Relaxed structures: Sr2Zn4AlSn3

In Sr2Zn4AlSn3, one Zn atom in 12 (site 2 of 3) was replaced by Ga or In. All runs used one cell of 30 atoms, in which the atoms and the lattice relaxed.

Sr2Zn4AlSn3 (C222), relaxed in r2SCAN:
{"group": "C222", "cell": {"a": 6.359, "b": 6.362, "c": 11.452}, "sites": [["Al", "2c", 0, 0.5, 0.5], ["Sn", "2d", 0, 0, 0.5], ["Sn", "4k", 0.25, 0.25, 0.1356], ["Sr", "4k", 0.25, 0.25, 0.7507], ["Zn", "2a", 0, 0, 0], ["Zn", "2b", 0, 0.5, 0], ["Zn", "4k", 0.25, 0.25, 0.3664]]}

Sr2Zn4AlSn3 (C222), relaxed in PBEsol:
{"group": "C222", "cell": {"a": 6.302, "b": 6.309, "c": 11.356}, "sites": [["Al", "2c", 0, 0.5, 0.5], ["Sn", "2d", 0, 0, 0.5], ["Sn", "4k", 0.25, 0.25, 0.1359], ["Sr", "4k", 0.25, 0.25, 0.7505], ["Zn", "2a", 0, 0, 0], ["Zn", "2b", 0, 0.5, 0], ["Zn", "4k", 0.25, 0.25, 0.3662]]}

Sr2Zn4AlSn3 (C222), relaxed in r2SCAN+rVV10:
{"group": "C222", "cell": {"a": 6.325, "b": 6.328, "c": 11.4}, "sites": [["Al", "2c", 0, 0.5, 0.5], ["Sn", "2d", 0, 0, 0.5], ["Sn", "4k", 0.25, 0.25, 0.1357], ["Sr", "4k", 0.25, 0.25, 0.7508], ["Zn", "2a", 0, 0, 0], ["Zn", "2b", 0, 0.5, 0], ["Zn", "4k", 0.25, 0.25, 0.3662]]}

Sr2Zn4AlSn3 (C222), relaxed in HSEsol:
{"group": "C222", "cell": {"a": 6.302, "b": 6.304, "c": 11.416}, "sites": [["Al", "2c", 0, 0.5, 0.5], ["Sn", "2d", 0, 0, 0.5], ["Sn", "4k", 0.25, 0.25, 0.1361], ["Sr", "4k", 0.25, 0.25, 0.7507], ["Zn", "2a", 0, 0, 0], ["Zn", "2b", 0, 0.5, 0], ["Zn", "4k", 0.25, 0.25, 0.3652]]}

Sr2Zn4AlSn3 (C222), relaxed in HSE06:
{"group": "C222", "cell": {"a": 6.385, "b": 6.387, "c": 11.563}, "sites": [["Al", "2c", 0, 0.5, 0.5], ["Sn", "2d", 0, 0, 0.5], ["Sn", "4k", 0.25, 0.25, 0.1362], ["Sr", "4k", 0.25, 0.25, 0.7503], ["Zn", "2a", 0, 0, 0], ["Zn", "2b", 0, 0.5, 0], ["Zn", "4k", 0.25, 0.25, 0.3656]]}

Ga substituting for Zn (site 2 of 3) in Sr2Zn4AlSn3 (C222), 1 in 12, relaxed in r2SCAN:
{"group": "C222", "cell": {"a": 6.423, "b": 19.169, "c": 11.375}, "sites": [["Al", "2c", 0, 0.5, 0.5], ["Al", "4h", 0, 0.1659, 0.5], ["Ga", "2b", 0, 0.5, 0], ["Sn", "2d", 0, 0, 0.5], ["Sn", "4h", 0, 0.3338, 0.5], ["Sn", "4k", 0.25, 0.25, 0.1375], ["Sn", "8l", 0.2478, 0.0849, 0.8655], ["Sr", "4k", 0.25, 0.25, 0.7499], ["Sr", "8l", 0.2498, 0.0834, 0.2488], ["Zn", "2a", 0, 0, 0], ["Zn", "4g", 0, 0.1689, 0], ["Zn", "4g", 0, 0.3305, 0], ["Zn", "4k", 0.25, 0.25, 0.3689], ["Zn", "8l", 0.2486, 0.4173, 0.6329]]}

Ga substituting for Zn (site 2 of 3) in Sr2Zn4AlSn3 (C222), 1 in 12, relaxed in PBEsol:
{"group": "C222", "cell": {"a": 6.365, "b": 18.995, "c": 11.287}, "sites": [["Al", "2c", 0, 0.5, 0.5], ["Al", "4h", 0, 0.1659, 0.5], ["Ga", "2b", 0, 0.5, 0], ["Sn", "2d", 0, 0, 0.5], ["Sn", "4h", 0, 0.3338, 0.5], ["Sn", "4k", 0.25, 0.25, 0.138], ["Sn", "8l", 0.2469, 0.0852, 0.8651], ["Sr", "4k", 0.25, 0.25, 0.7497], ["Sr", "8l", 0.2499, 0.4167, 0.2488], ["Zn", "2a", 0, 0, 0], ["Zn", "4g", 0, 0.1691, 0], ["Zn", "4g", 0, 0.3308, 0], ["Zn", "4k", 0.25, 0.25, 0.3687], ["Zn", "8l", 0.2487, 0.4173, 0.6333]]}

Ga substituting for Zn (site 2 of 3) in Sr2Zn4AlSn3 (C222), 1 in 12, relaxed in r2SCAN+rVV10:
{"group": "C222", "cell": {"a": 6.387, "b": 19.07, "c": 11.324}, "sites": [["Al", "2c", 0, 0.5, 0.5], ["Al", "4h", 0, 0.1659, 0.5], ["Ga", "2b", 0, 0.5, 0], ["Sn", "2d", 0, 0, 0.5], ["Sn", "4h", 0, 0.3338, 0.5], ["Sn", "4k", 0.25, 0.25, 0.1377], ["Sn", "8l", 0.2476, 0.085, 0.8654], ["Sr", "4k", 0.25, 0.25, 0.7499], ["Sr", "8l", 0.2499, 0.0833, 0.2487], ["Zn", "2a", 0, 0, 0], ["Zn", "4g", 0, 0.169, 0], ["Zn", "4g", 0, 0.3305, 0], ["Zn", "4k", 0.25, 0.25, 0.3687], ["Zn", "8l", 0.2486, 0.4173, 0.6332]]}

Ga substituting for Zn (site 2 of 3) in Sr2Zn4AlSn3 (C222), 1 in 12, relaxed in HSEsol:
{"group": "C222", "cell": {"a": 6.359, "b": 18.995, "c": 11.345}, "sites": [["Al", "2c", 0, 0.5, 0.5], ["Al", "4h", 0, 0.1658, 0.5], ["Ga", "2b", 0, 0.5, 0], ["Sn", "2d", 0, 0, 0.5], ["Sn", "4h", 0, 0.3338, 0.5], ["Sn", "4k", 0.25, 0.25, 0.1381], ["Sn", "8l", 0.2483, 0.0847, 0.865], ["Sr", "4k", 0.25, 0.25, 0.7497], ["Sr", "8l", 0.2496, 0.0834, 0.2492], ["Zn", "2a", 0, 0, 0], ["Zn", "4g", 0, 0.1686, 0], ["Zn", "4g", 0, 0.3306, 0], ["Zn", "4k", 0.25, 0.25, 0.3678], ["Zn", "8l", 0.2484, 0.4174, 0.6341]]}

Ga substituting for Zn (site 2 of 3) in Sr2Zn4AlSn3 (C222), 1 in 12, relaxed in HSE06:
{"group": "C222", "cell": {"a": 6.446, "b": 19.235, "c": 11.487}, "sites": [["Al", "2c", 0, 0.5, 0.5], ["Al", "4h", 0, 0.1658, 0.5], ["Ga", "2b", 0, 0.5, 0], ["Sn", "2d", 0, 0, 0.5], ["Sn", "4h", 0, 0.3338, 0.5], ["Sn", "4k", 0.25, 0.25, 0.1379], ["Sn", "8l", 0.2487, 0.0846, 0.865], ["Sr", "4k", 0.25, 0.25, 0.7496], ["Sr", "8l", 0.2494, 0.0835, 0.2494], ["Zn", "2a", 0, 0, 0], ["Zn", "4g", 0, 0.1685, 0], ["Zn", "4g", 0, 0.3307, 0], ["Zn", "4k", 0.25, 0.25, 0.3679], ["Zn", "8l", 0.2482, 0.4174, 0.6339]]}

In substituting for Zn (site 2 of 3) in Sr2Zn4AlSn3 (C222), 1 in 12, relaxed in r2SCAN:
{"group": "C222", "cell": {"a": 6.445, "b": 19.228, "c": 11.446}, "sites": [["Al", "2c", 0, 0.5, 0.5], ["Al", "4h", 0, 0.1665, 0.5], ["In", "2b", 0, 0.5, 0], ["Sn", "2d", 0, 0, 0.5], ["Sn", "4h", 0, 0.333, 0.5], ["Sn", "4k", 0.25, 0.25, 0.1379], ["Sn", "8l", 0.238, 0.0876, 0.8612], ["Sr", "4k", 0.25, 0.25, 0.7476], ["Sr", "8l", 0.2473, 0.4165, 0.2525], ["Zn", "2a", 0, 0, 0], ["Zn", "4g", 0, 0.1705, 0], ["Zn", "4g", 0, 0.3307, 0], ["Zn", "4k", 0.25, 0.25, 0.3685], ["Zn", "8l", 0.2493, 0.4169, 0.6304]]}

In substituting for Zn (site 2 of 3) in Sr2Zn4AlSn3 (C222), 1 in 12, relaxed in PBEsol:
{"group": "C222", "cell": {"a": 6.386, "b": 19.054, "c": 11.355}, "sites": [["Al", "2c", 0, 0.5, 0.5], ["Al", "4h", 0, 0.1665, 0.5], ["In", "2b", 0, 0.5, 0], ["Sn", "2d", 0, 0, 0.5], ["Sn", "4h", 0, 0.333, 0.5], ["Sn", "4k", 0.25, 0.25, 0.1384], ["Sn", "8l", 0.2368, 0.0879, 0.8609], ["Sr", "4k", 0.25, 0.25, 0.7474], ["Sr", "8l", 0.2466, 0.4167, 0.2523], ["Zn", "2a", 0, 0, 0], ["Zn", "4g", 0, 0.1709, 0], ["Zn", "4g", 0, 0.3309, 0], ["Zn", "4k", 0.25, 0.25, 0.3683], ["Zn", "8l", 0.2492, 0.417, 0.6309]]}

In substituting for Zn (site 2 of 3) in Sr2Zn4AlSn3 (C222), 1 in 12, relaxed in r2SCAN+rVV10:
{"group": "C222", "cell": {"a": 6.408, "b": 19.127, "c": 11.395}, "sites": [["Al", "2c", 0, 0.5, 0.5], ["Al", "4h", 0, 0.1665, 0.5], ["In", "2b", 0, 0.5, 0], ["Sn", "2d", 0, 0, 0.5], ["Sn", "4h", 0, 0.333, 0.5], ["Sn", "4k", 0.25, 0.25, 0.1381], ["Sn", "8l", 0.2377, 0.0877, 0.8611], ["Sr", "4k", 0.25, 0.25, 0.7476], ["Sr", "8l", 0.2471, 0.4166, 0.2524], ["Zn", "2a", 0, 0, 0], ["Zn", "4g", 0, 0.1706, 0], ["Zn", "4g", 0, 0.3307, 0], ["Zn", "4k", 0.25, 0.25, 0.3683], ["Zn", "8l", 0.2493, 0.417, 0.6307]]}

In substituting for Zn (site 2 of 3) in Sr2Zn4AlSn3 (C222), 1 in 12, relaxed in HSEsol:
{"group": "C222", "cell": {"a": 6.376, "b": 19.039, "c": 11.42}, "sites": [["Al", "2c", 0, 0.5, 0.5], ["Al", "4h", 0, 0.1664, 0.5], ["In", "2b", 0, 0.5, 0], ["Sn", "2d", 0, 0, 0.5], ["Sn", "4h", 0, 0.3331, 0.5], ["Sn", "4k", 0.25, 0.25, 0.1387], ["Sn", "8l", 0.2389, 0.0873, 0.8607], ["Sr", "4k", 0.25, 0.25, 0.7468], ["Sr", "8l", 0.2475, 0.4166, 0.2532], ["Zn", "2a", 0, 0, 0], ["Zn", "4g", 0, 0.1702, 0], ["Zn", "4g", 0, 0.3306, 0], ["Zn", "4k", 0.25, 0.25, 0.3676], ["Zn", "8l", 0.2492, 0.417, 0.6317]]}

In substituting for Zn (site 2 of 3) in Sr2Zn4AlSn3 (C222), 1 in 12, relaxed in HSE06:
{"group": "C222", "cell": {"a": 6.464, "b": 19.277, "c": 11.563}, "sites": [["Al", "2c", 0, 0.5, 0.5], ["Al", "4h", 0, 0.1665, 0.5], ["In", "2b", 0, 0.5, 0], ["Sn", "2d", 0, 0, 0.5], ["Sn", "4h", 0, 0.333, 0.5], ["Sn", "4k", 0.25, 0.25, 0.1385], ["Sn", "8l", 0.2394, 0.0871, 0.8606], ["Sr", "4k", 0.25, 0.25, 0.7468], ["Sr", "8l", 0.2478, 0.4165, 0.2535], ["Zn", "2a", 0, 0, 0], ["Zn", "4g", 0, 0.1699, 0], ["Zn", "4g", 0, 0.3306, 0], ["Zn", "4k", 0.25, 0.25, 0.3677], ["Zn", "8l", 0.2491, 0.417, 0.6313]]}
